Crystal record: Pb3Zn2HgTe6 (C2/m)

This crystal was derived from Pb3Sn2HgTe6 (C2/m) by replacing Sn by Zn.

Method
Structure relaxed by PBEsol in our DFT code. Relaxed separately: the hybrid HSEsol (our DFT code).

Computing times, on virtual CPUs of a shared AMD EPYC server
Method | k-points | One run
PBEsol (our DFT code) | 7×4×7 | 2 min on 1 CPU
HSE06 (VASP) | 4×2×4 | not given
HSEsol (our DFT code) | 7×4×7 | 47 s on 16 CPUs
One run is the wall time to compute the 12-atom cell from scratch, at fixed geometry with those k-points, plus any analysis of its bands, orbitals and charges, which differs between methods.

A machine-learned potential finds that this structure, once disturbed, distorts and gains at least 32 meV per atom. HSEsol tends to make a metal's bands too wide and its moments too large, so a GGA is often nearer to measurement. HSEsol is HSE06's screened hybrid on PBEsol in place of PBE. The density of states is a broadened average over interpolated bands, and can be 20% or more from the value at the Fermi level itself.

Structure
The crystal is monoclinic (C2/m). Its primitive cell in extended XYZ format, in Å:
12
Lattice="0 4.3027 0 -1.992 0 8.4376 9.4282 -2.1513 -0.0581" pbc="T T T"
Zn 5.905 0 1.305
Zn 1.532 2.151 7.075
Te 1.969 0 5.128
Te 5.467 2.151 3.251
Te 3.172 0 0.522
Te 4.264 2.151 7.858
Te 8.612 0 2.1
Te -1.175 2.151 6.28
Hg -0.996 0 4.219
Pb 0 0 0
Pb 5.019 0 5.553
Pb 2.417 2.151 2.827

Stability
At 0 K, PBEsol finds a vibration that is very soft or unstable.

Properties
Property | PBEsol | HSEsol
Formation energy (eV/atom) | −0.214 | n/a
Volume per atom (Å³) | 28.48 | 28.49
Bulk modulus (GPa) | 49 | n/a
Density of states within 0.4 eV of E_F (states/eV per atom) | 0.27 | 0.15
Shear modulus (GPa) | 16 | n/a
Debye temperature from elasticity (K) | 153 | n/a
Highest phonon at Γ (cm⁻¹) | 126 | n/a

It has no band gap in PBEsol. It has none in HSEsol either. r2SCAN in our DFT code has no result, as its relaxation didn't settle in 14 steps. The machine-learned potential MACE-MPA-0 has no result, as it relaxes the crystal to another structure.